Relaxed structures: HMnO2

A uniaxial stress strained HMnO2 along [100]. Positive strain is tensile. The atoms and the rest of the lattice relaxed, so that the only stress is the imposed one.

HMnO2 (P21/c), spin-polarized, relaxed in LDA (VASP):
{"group": "P2_1/c", "cell": {"a": 5.037, "b": 4.724, "c": 5.038, "beta": 113.95}, "sites": [["H", "4e", 0.2459, 0.0037, 0.2532], ["Mn", "4e", 0.2524, 0.5012, 0.2513], ["O", "4e", 0.135, 0.1492, 0.3649], ["O", "4e", 0.3651, 0.6499, 0.6347]]}

HMnO2 (P21/c), -1.5% uniaxial strain along [100], spin-polarized, relaxed in LDA (VASP):
{"group": "P2_1/c", "cell": {"a": 4.962, "b": 4.745, "c": 5.042, "beta": 113.45}, "sites": [["H", "4e", 0.2464, 0.0038, 0.2533], ["Mn", "4e", 0.2523, 0.5011, 0.2513], ["O", "4e", 0.1373, 0.1501, 0.3671], ["O", "4e", 0.3626, 0.6508, 0.6324]]}

HMnO2 (P21/c), +1.5% uniaxial strain along [100], spin-polarized, relaxed in LDA (VASP):
{"group": "P2_1/c", "cell": {"a": 5.114, "b": 4.703, "c": 5.031, "beta": 114.43}, "sites": [["H", "4e", 0.245, 0.0038, 0.2531], ["Mn", "4e", 0.2525, 0.5013, 0.2515], ["O", "4e", 0.1328, 0.1483, 0.3627], ["O", "4e", 0.3678, 0.6491, 0.637]]}

HMnO2 (P21/c), +3% uniaxial strain along [100], spin-polarized, relaxed in LDA (VASP):
{"group": "P2_1/c", "cell": {"a": 5.189, "b": 4.685, "c": 5.03, "beta": 114.87}, "sites": [["H", "4e", 0.2437, 0.0047, 0.2532], ["Mn", "4e", 0.2531, 0.5014, 0.2516], ["O", "4e", 0.1308, 0.147, 0.3605], ["O", "4e", 0.3693, 0.6479, 0.6387]]}

HMnO2 (P21/c), +3% uniaxial strain along [100], other dimensions held, spin-polarized, relaxed in LDA (VASP):
{"group": "P2_1/c", "cell": {"a": 5.189, "b": 4.724, "c": 5.063, "beta": 114.59}, "sites": [["H", "4e", 0.2342, 0.012, 0.261], ["Mn", "4e", 0.259, 0.5042, 0.2556], ["O", "4e", 0.1313, 0.1485, 0.364], ["O", "4e", 0.3697, 0.6507, 0.6363]]}
